Relaxed structures: W3MoO12

In W3MoO12, every W atom was replaced by Cr, Te or Re. Each began in the structure of W3MoO12, and the atoms and the lattice relaxed within its symmetry.

W3MoO12 (P4mm), relaxed in r2SCAN (our DFT code):
{"group": "P4mm", "cell": {"a": 5.288, "c": 8.004}, "sites": [["Mo", "1a", 0, 0, 0.5381], ["O", "1a", 0, 0, 0.2532], ["O", "1a", 0, 0, 0.752], ["O", "1b", 0.5, 0.5, 0.2464], ["O", "1b", 0.5, 0.5, 0.7463], ["O", "4d", 0.2498, 0.2498, 0.5007], ["O", "4d", 0.2499, 0.2499, 0.9992], ["W", "1a", 0, 0, 0.0377], ["W", "1b", 0.5, 0.5, 0.4635], ["W", "1b", 0.5, 0.5, 0.9631]]}

W3MoO12 (P4mm), relaxed in vdW-DF-C09 (SIESTA):
{"group": "P4mm", "cell": {"a": 5.309, "c": 7.902}, "sites": [["Mo", "1a", 0, 0, 0.5365], ["O", "1a", 0, 0, 0.2584], ["O", "1a", 0, 0, 0.7573], ["O", "1b", 0.5, 0.5, 0.2413], ["O", "1b", 0.5, 0.5, 0.7413], ["O", "4d", 0.2497, 0.2497, 0.5005], ["O", "4d", 0.2499, 0.2499, 0.9993], ["W", "1a", 0, 0, 0.0365], ["W", "1b", 0.5, 0.5, 0.4648], ["W", "1b", 0.5, 0.5, 0.9646]]}

Cr3MoO12 (P4mm), unstable to distortion according to a learned potential, relaxed in r2SCAN (our DFT code) (doubtful):
{"group": "P4mm", "cell": {"a": 4.94, "c": 9.039}, "sites": [["Cr", "1a", 0, 0, 0.0478], ["Cr", "1b", 0.5, 0.5, 0.4408], ["Cr", "1b", 0.5, 0.5, 0.9574], ["Mo", "1a", 0, 0, 0.5505], ["O", "1a", 0, 0, 0.22], ["O", "1a", 0, 0, 0.7364], ["O", "1b", 0.5, 0.5, 0.2691], ["O", "1b", 0.5, 0.5, 0.7859], ["O", "4d", 0.2502, 0.2502, 0.0034], ["O", "4d", 0.2572, 0.2572, 0.4946]]}

Te3MoO12 (P4/mmm), unstable to distortion according to a learned potential, relaxed in r2SCAN (our DFT code) (doubtful):
{"group": "P4/mmm", "cell": {"a": 5.322, "c": 7.526}, "sites": [["Mo", "1b", 0, 0, 0.5], ["O", "2g", 0, 0, 0.2499], ["O", "2h", 0.5, 0.5, 0.2497], ["O", "4j", 0.2502, 0.2502, 0], ["O", "4k", 0.2498, 0.2498, 0.5], ["Te", "1a", 0, 0, 0], ["Te", "1c", 0.5, 0.5, 0], ["Te", "1d", 0.5, 0.5, 0.5]]}

Te3MoO12 (P4/mmm), unstable to distortion according to a learned potential, relaxed in PBEsol (GPAW):
{"group": "P4/mmm", "cell": {"a": 5.327, "c": 7.533}, "sites": [["Mo", "1b", 0, 0, 0.5], ["O", "2g", 0, 0, 0.2503], ["O", "2h", 0.5, 0.5, 0.2498], ["O", "4j", 0.2501, 0.2501, 0], ["O", "4k", 0.2494, 0.2494, 0.5], ["Te", "1a", 0, 0, 0], ["Te", "1c", 0.5, 0.5, 0], ["Te", "1d", 0.5, 0.5, 0.5]]}

Re3MoO12 (P4/mmm), relaxed in r2SCAN (our DFT code):
{"group": "P4/mmm", "cell": {"a": 5.312, "c": 7.511}, "sites": [["Mo", "1b", 0, 0, 0.5], ["O", "2g", 0, 0, 0.2467], ["O", "2h", 0.5, 0.5, 0.2489], ["O", "4j", 0.2503, 0.2503, 0], ["O", "4k", 0.2526, 0.2526, 0.5], ["Re", "1a", 0, 0, 0], ["Re", "1c", 0.5, 0.5, 0], ["Re", "1d", 0.5, 0.5, 0.5]]}

Re3MoO12 (P4/mmm), relaxed in vdW-DF-C09 (SIESTA):
{"group": "P4/mmm", "cell": {"a": 5.32, "c": 7.523}, "sites": [["Mo", "1b", 0, 0, 0.5], ["O", "2g", 0, 0, 0.2469], ["O", "2h", 0.5, 0.5, 0.2491], ["O", "4j", 0.2503, 0.2503, 0], ["O", "4k", 0.2525, 0.2525, 0.5], ["Re", "1a", 0, 0, 0], ["Re", "1c", 0.5, 0.5, 0], ["Re", "1d", 0.5, 0.5, 0.5]]}

Te3MoO12 (P4mm), held on the lattice of W3MoO12, relaxed in r2SCAN (our DFT code):
{"group": "P4mm", "cell": {"a": 5.288, "c": 8.005}, "sites": [["Mo", "1a", 0, 0, 0.5276], ["O", "1a", 0, 0, 0.2539], ["O", "1a", 0, 0, 0.746], ["O", "1b", 0.5, 0.5, 0.2458], ["O", "1b", 0.5, 0.5, 0.7508], ["O", "4d", 0.2479, 0.2479, 0.9845], ["O", "4d", 0.2497, 0.2497, 0.5002], ["Te", "1a", 0, 0, 0.0285], ["Te", "1b", 0.5, 0.5, 0.0027], ["Te", "1b", 0.5, 0.5, 0.506]]}

Te3MoO12 (P4mm), held on the lattice of W3MoO12, relaxed in PBEsol (GPAW):
{"group": "P4mm", "cell": {"a": 5.298, "c": 7.927}, "sites": [["Mo", "1a", 0, 0, 0.526], ["O", "1a", 0, 0, 0.2559], ["O", "1a", 0, 0, 0.7482], ["O", "1b", 0.5, 0.5, 0.2493], ["O", "1b", 0.5, 0.5, 0.7498], ["O", "4d", 0.2484, 0.2484, 0.9839], ["O", "4d", 0.249, 0.249, 0.501], ["Te", "1a", 0, 0, 0.0263], ["Te", "1b", 0.5, 0.5, 0.0018], ["Te", "1b", 0.5, 0.5, 0.5032]]}
